Tl2Ga2SeTe3 (Pma2)

Tl2Ga2SeTe3 was modelled from In2Ga2SeTe3 (Fmm2; itself made from InGaTe2 by substitution) by replacing In by Tl, then rearranging the Se and Te atoms into a pattern of space group Pma2.

We optimised the atoms and lattice with plane-wave PBE in VASP, keeping the symmetry. We then ran the hybrid HSE06@PBE (GPAW) on the result. For comparison we relaxed it with the machine-learned potential PET-OMat-S.

Computing times, on virtual CPUs of a shared server
Method | k-points | One run
PBE (VASP) | 4×3×3 | not given
HSE06@PBE (GPAW) | 2×2×2 | 2.7 min on 4 CPUs
PET-OMat-S | n/a | under 1 s on 1 CPU
One run is the wall time to compute the 16-atom cell from scratch, at fixed geometry with those k-points, plus any analysis of its bands, orbitals and charges, which differs between methods.

Spin-orbit coupling is left out of the properties listed below, though the crystal holds Te and Tl.

The crystal is orthorhombic (Pma2). Its primitive cell in fractional coordinates:
a, b, c = 6.818, 8.543, 8.589 Å; α, β, γ = 90°, 90°, 90°
Ga 0.7569 0.0062 0.9966
Ga 0.2569 0.5099 0.4966
Ga 0.2569 0.0062 0.9966
Ga 0.7569 0.5099 0.4966
Se 0.5069 0.6607 0.3488
Se 0.0069 0.6607 0.6444
Te 0.0069 0.175 0.8245
Te 0.5069 0.175 0.1687
Te 0.5069 0.3375 0.6675
Te 0.0069 0.834 0.1653
Te 0.5069 0.834 0.8279
Te 0.0069 0.3375 0.3257
Tl 0.2569 0.508 0.9966
Tl 0.7569 0.9955 0.4966
Tl 0.7569 0.508 0.9966
Tl 0.2569 0.9955 0.4966

Method | Band gap (eV) | Formation energy (eV/atom) | Volume per atom (Å³) | Harmonic-mean hole mass (m_e)
PBE | 0.55 | −0.409 | 31.27 | 0.58
HSE06@PBE | 0.93 | n/a | n/a | n/a
PET-OMat-S | n/a | −0.422 | 31.42 | n/a

In PBE the gap is direct in this ordered cell; the valence edge is mainly Te p and Tl s; the conduction edge is mainly Tl p. Local-orbital PBEsol in the program SIESTA disagrees on the band gap, giving 0.22 eV.

At 0 K, PET-OMat-S finds a vibration that is very soft or unstable.